Relaxed structures: ZnSiO3

In ZnSiO3, every Zn atom was replaced by Cu or Cd. Each began in the structure of ZnSiO3, and the atoms and the lattice relaxed within its symmetry.

ZnSiO3 (Pmn21), unstable to distortion according to a learned potential, relaxed in r2SCAN:
{"group": "Pmn2_1", "cell": {"a": 2.906, "b": 4.666, "c": 9.696}, "sites": [["O", "2a", 0, 0.6203, 0.723], ["O", "2a", 0, 0.7955, 0.9902], ["O", "2a", 0, 0.9412, 0.2997], ["Si", "2a", 0, 0.8788, 0.8346], ["Zn", "2a", 0, 0.6016, 0.1525]]}

CuSiO3 (Pmn21), unstable to distortion according to a learned potential, relaxed in PBE:
{"group": "Pmn2_1", "cell": {"a": 2.854, "b": 5.113, "c": 9.884}, "sites": [["Cu", "2a", 0, 0.5168, 0.1297], ["O", "2a", 0, 0.6398, 0.7193], ["O", "2a", 0, 0.7467, 0.9917], ["O", "2a", 0, 0.9694, 0.3171], ["Si", "2a", 0, 0.8663, 0.8422]]}

CuSiO3 (Pmn21), unstable to distortion according to a learned potential, relaxed in r2SCAN (doubtful: it relaxed to a cell whose proportions differ from the given one's by over 8%):
{"group": "Pmn2_1", "cell": {"a": 2.833, "b": 4.538, "c": 9.569}, "sites": [["Cu", "2a", 0, 0.4883, 0.125], ["O", "2a", 0, 0.6996, 0.7099], ["O", "2a", 0, 0.7676, 0.9926], ["O", "2a", 0, 0.8857, 0.327], ["Si", "2a", 0, 0.9264, 0.8455]]}

CdSiO3 (Pmn21), unstable to distortion according to a learned potential, relaxed in PBE:
{"group": "Pmn2_1", "cell": {"a": 2.98, "b": 5.243, "c": 10.431}, "sites": [["Cd", "2a", 0, 0.646, 0.1502], ["O", "2a", 0, 0.0225, 0.2806], ["O", "2a", 0, 0.5591, 0.7579], ["O", "2a", 0, 0.8398, 0.9815], ["Si", "2a", 0, 0.8347, 0.8297]]}

CdSiO3 (Pmn21), held on the lattice of ZnSiO3, relaxed in PBE:
{"group": "Pmn2_1", "cell": {"a": 2.941, "b": 4.885, "c": 9.884}, "sites": [["Cd", "2a", 0, 0.5464, 0.1261], ["O", "2a", 0, 0.6873, 0.7316], ["O", "2a", 0, 0.8663, 0.9953], ["O", "2a", 0, 0.8859, 0.3085], ["Si", "2a", 0, 0.9382, 0.8384]]}

CdSiO3 (Pmn21), held on the lattice of ZnSiO3, relaxed in r2SCAN:
{"group": "Pmn2_1", "cell": {"a": 2.906, "b": 4.667, "c": 9.697}, "sites": [["Cd", "2a", 0, 0.5171, 0.1149], ["O", "2a", 0, 0.7089, 0.7313], ["O", "2a", 0, 0.8506, 0.3139], ["O", "2a", 0, 0.8804, 0.9991], ["Si", "2a", 0, 0.9654, 0.8408]]}
